Relaxed structures: BaSrTi2O6

One point defect at a time was put into BaSrTi2O6: O vacancy (5-fold site); Ti vacancy (site 1 of 2); Sr vacancy. The perfect cell has 40 atoms. Its lattice was held, and the atoms relaxed.

A neutral O vacancy (5-fold site) in BaSrTi2O6 (R3m), 40-atom cell, spin-polarized, relaxed in PBEsol:
{"group": "C2/m", "cell": {"a": 11.158, "b": 11.139, "c": 7.883, "beta": 90.14}, "sites": [["Ba", "4g", 0, 0.2467, 0], ["Ba", "4i", 0.2475, 0, 0.5001], ["O", "2a", 0, 0, 0], ["O", "2c", 0, 0, 0.5], ["O", "2d", 0, 0.5, 0.5], ["O", "4e", 0.25, 0.25, 0], ["O", "4f", 0.25, 0.25, 0.5], ["O", "8j", 0.1232, 0.378, 0.2406], ["O", "8j", 0.1233, 0.3779, 0.7592], ["O", "8j", 0.1249, 0.1253, 0.7494], ["O", "8j", 0.1249, 0.1253, 0.2507], ["Sr", "4h", 0, 0.2418, 0.5], ["Sr", "4i", 0.2406, 0, 0.0001], ["Ti", "4i", 0, 0, 0.2506], ["Ti", "4i", 0.0001, 0.5, 0.7363], ["Ti", "8j", 0.25, 0.25, 0.2476]]}

A neutral Ti vacancy (site 1 of 2) in BaSrTi2O6 (R3m), 40-atom cell, spin-polarized, relaxed in PBEsol:
{"group": "R3m", "cell": {"a": 11.139, "c": 13.678}, "sites": [["Ba", "3a", 0, 0, 0.4922], ["Ba", "9b", 0.17, 0.34, 0.8328], ["O", "9b", 0.084, 0.1679, 0.6613], ["O", "9b", 0.088, 0.1759, 0.1589], ["O", "9b", 0.1662, 0.0831, 0.8276], ["O", "9b", 0.1765, 0.0882, 0.3352], ["O", "18c", 0.0015, 0.2515, 0.4966], ["O", "18c", 0.0851, 0.417, 0.6622], ["Sr", "3a", 0, 0, 0.0102], ["Sr", "9b", 0.0154, 0.5077, 0.9945], ["Ti", "3a", 0, 0, 0.7534], ["Ti", "9b", 0.0041, 0.5021, 0.2497], ["Ti", "9b", 0.1667, 0.3335, 0.0809]]}

A neutral Sr vacancy in BaSrTi2O6 (R3m), 40-atom cell, relaxed in PBEsol:
{"group": "R3m", "cell": {"a": 11.139, "c": 13.678}, "sites": [["Ba", "3a", 0, 0, 0.4987], ["Ba", "9b", 0.1667, 0.3334, 0.8322], ["O", "9b", 0.0836, 0.1671, 0.6605], ["O", "9b", 0.0863, 0.1726, 0.1665], ["O", "9b", 0.1647, 0.0823, 0.3284], ["O", "9b", 0.171, 0.0855, 0.8229], ["O", "18c", 0.076, 0.4085, 0.6614], ["O", "18c", 0.0846, 0.4176, 0.1602], ["Sr", "9b", 0.0001, 0.5001, 0.0003], ["Ti", "3a", 0, 0, 0.2507], ["Ti", "3a", 0, 0, 0.7551], ["Ti", "9b", 0.0042, 0.5021, 0.7518], ["Ti", "9b", 0.1688, 0.3376, 0.5867]]}
